BaZrS3 (P63/mmc)

This crystal was derived from BaZrSe3 (P63/mmc) by replacing Se by S.

We optimised the atoms and lattice with plane-wave PBE in VASP, keeping the symmetry. For comparison we relaxed it with the machine-learned potential PET-OMat-S.

Computing times, on virtual CPUs of a shared server
Method | k-points | One run
PBE (VASP) | 5×5×5 | 3 min on 1 CPU
PET-OMat-S | n/a | under 1 s on 1 CPU
One run is the wall time to compute the 10-atom cell from scratch, at fixed geometry with those k-points, plus any analysis of its bands, orbitals and charges, which differs between methods.

A machine-learned potential finds that this structure, once disturbed, distorts and gains at least 25 meV per atom. The formation energy's elemental references include the S8 molecule.

Property | Method and value
Formation energy (eV/atom) | PBE gives −1.769, PET-OMat-S gives −1.765
Volume per atom (Å³) | PBE gives 26.02, PET-OMat-S gives 25.99

It has no band gap in PBE.

A sample of this composition has been made, with a cell that fits Pnma (Niu et al., 2016).

At 0 K, PET-OMat-S finds it unstable against strain.

The crystal is hexagonal (P63/mmc). Its primitive cell in extended XYZ format, in Å:
10
Lattice="6.9289 0 0 -3.4644 6.0006 0 0 0 6.2571" pbc="T T T"
S 3.464 3.968 4.693
S 1.761 1.017 4.693
S 5.168 1.017 4.693
S 0 2.033 1.564
S 1.704 4.984 1.564
S -1.704 4.984 1.564
Zr 0 0 0
Zr 0 0 3.129
Ba 3.464 2 1.564
Ba 0 4 4.693